Relaxed structures: AlP

In AlP, one Al atom in 27 was replaced by Pd, W or Ir. All runs used one cell of 54 atoms, in which the atoms and the lattice relaxed.

Pd substituting for Al in AlP (F-43m), 1 in 27, spin-polarized, relaxed in r2SCAN:
{"group": "F-43m", "cell": {"a": 16.43}, "sites": [["Al", "16e", 0.1666, 0.1666, 0.3334], ["Al", "16e", 0.1667, 0.1667, 0.6667], ["Al", "24f", 0, 0, 0.3333], ["Al", "48h", 0.0003, 0.1663, 0.8337], ["P", "4d", 0.25, 0.25, 0.75], ["P", "16e", 0.0833, 0.0833, 0.4167], ["P", "16e", 0.0834, 0.0834, 0.0834], ["P", "24g", 0.0835, 0.25, 0.25], ["P", "48h", 0.0833, 0.0833, 0.7499], ["Pd", "4a", 0, 0, 0]]}

Pd substituting for Al in AlP (F-43m), 1 in 27, spin-polarized, relaxed in PBEsol (doubtful):
{"group": "F-43m", "cell": {"a": 16.399}, "sites": [["Al", "16e", 0.1666, 0.1666, 0.3334], ["Al", "16e", 0.1667, 0.1667, 0.6667], ["Al", "24f", 0, 0, 0.3333], ["Al", "48h", 0.0002, 0.1662, 0.8338], ["P", "4d", 0.25, 0.25, 0.75], ["P", "16e", 0.0826, 0.0826, 0.0826], ["P", "16e", 0.0833, 0.0833, 0.4167], ["P", "24g", 0.0834, 0.25, 0.25], ["P", "48h", 0.0833, 0.0833, 0.75], ["Pd", "4a", 0, 0, 0]]}

W substituting for Al in AlP (F-43m), 1 in 27, spin-polarized, relaxed in r2SCAN:
{"group": "F-43m", "cell": {"a": 16.446}, "sites": [["Al", "16e", 0.1666, 0.1666, 0.3334], ["Al", "16e", 0.1667, 0.1667, 0.6667], ["Al", "24f", 0, 0, 0.3335], ["Al", "48h", 0.0007, 0.1671, 0.8329], ["P", "4d", 0.25, 0.25, 0.75], ["P", "16e", 0.0833, 0.0833, 0.4167], ["P", "16e", 0.0839, 0.0839, 0.0839], ["P", "24g", 0.0836, 0.25, 0.25], ["P", "48h", 0.0833, 0.0833, 0.7498], ["W", "4a", 0, 0, 0]]}

W substituting for Al in AlP (F-43m), 1 in 27, spin-polarized, relaxed in PBEsol (doubtful):
{"group": "F-43m", "cell": {"a": 16.416}, "sites": [["Al", "16e", 0.1665, 0.1665, 0.3335], ["Al", "16e", 0.1667, 0.1667, 0.6667], ["Al", "24f", 0, 0, 0.3334], ["Al", "48h", 0.0008, 0.1671, 0.8329], ["P", "4d", 0.25, 0.25, 0.75], ["P", "16e", 0.0826, 0.0826, 0.0826], ["P", "16e", 0.0833, 0.0833, 0.4167], ["P", "24g", 0.0837, 0.25, 0.25], ["P", "48h", 0.0833, 0.0833, 0.7498], ["W", "4a", 0, 0, 0]]}

Ir substituting for Al in AlP (F-43m), 1 in 27, spin-polarized, relaxed in r2SCAN:
{"group": "F-43m", "cell": {"a": 16.416}, "sites": [["Al", "16e", 0.1666, 0.1666, 0.3334], ["Al", "16e", 0.1667, 0.1667, 0.6667], ["Al", "24f", 0, 0, 0.3334], ["Al", "48h", 0.0004, 0.1662, 0.8338], ["Ir", "4a", 0, 0, 0], ["P", "4d", 0.25, 0.25, 0.75], ["P", "16e", 0.0809, 0.0809, 0.0809], ["P", "16e", 0.0833, 0.0833, 0.4167], ["P", "24g", 0.0835, 0.25, 0.25], ["P", "48h", 0.0833, 0.0833, 0.7499]]}

Ir substituting for Al in AlP (F-43m), 1 in 27, spin-polarized, relaxed in PBEsol:
{"group": "F-43m", "cell": {"a": 16.388}, "sites": [["Al", "16e", 0.1666, 0.1666, 0.3334], ["Al", "16e", 0.1667, 0.1667, 0.6667], ["Al", "24f", 0, 0, 0.3334], ["Al", "48h", 0.0003, 0.1661, 0.8339], ["Ir", "4a", 0, 0, 0], ["P", "4d", 0.25, 0.25, 0.75], ["P", "16e", 0.0805, 0.0805, 0.0805], ["P", "16e", 0.0833, 0.0833, 0.4167], ["P", "24g", 0.0835, 0.25, 0.25], ["P", "48h", 0.0833, 0.0833, 0.75]]}
